Relaxed structures: RhCo11

In RhCo11 at 10 GPa, every Rh atom was replaced by Pd or Pt. Each began in the structure of RhCo11, and the atoms and the lattice relaxed at 10 GPa within its symmetry.

PdCo11 (Pmm2), at 10 GPa, spin-polarized, relaxed in PBEsol (VASP):
{"group": "Pmm2", "cell": {"a": 2.464, "b": 11.855, "c": 4.249}, "sites": [["Co", "1b", 0, 0.5, 0.8327], ["Co", "1c", 0.5, 0, 0.6666], ["Co", "1d", 0.5, 0.5, 0.3334], ["Co", "2g", 0, 0.172, 0.8282], ["Co", "2g", 0, 0.3364, 0.1665], ["Co", "2h", 0.5, 0.1758, 0.3364], ["Co", "2h", 0.5, 0.3361, 0.6682], ["Pd", "1a", 0, 0, 0.1689]]}

PtCo11 (Pmm2), at 10 GPa, spin-polarized, relaxed in PBEsol (VASP):
{"group": "Pmm2", "cell": {"a": 2.484, "b": 11.86, "c": 4.249}, "sites": [["Co", "1b", 0, 0.5, 0.8317], ["Co", "1c", 0.5, 0, 0.6676], ["Co", "1d", 0.5, 0.5, 0.3324], ["Co", "2g", 0, 0.1732, 0.827], ["Co", "2g", 0, 0.3368, 0.1671], ["Co", "2h", 0.5, 0.1763, 0.3366], ["Co", "2h", 0.5, 0.3366, 0.6688], ["Pt", "1a", 0, 0, 0.1693]]}
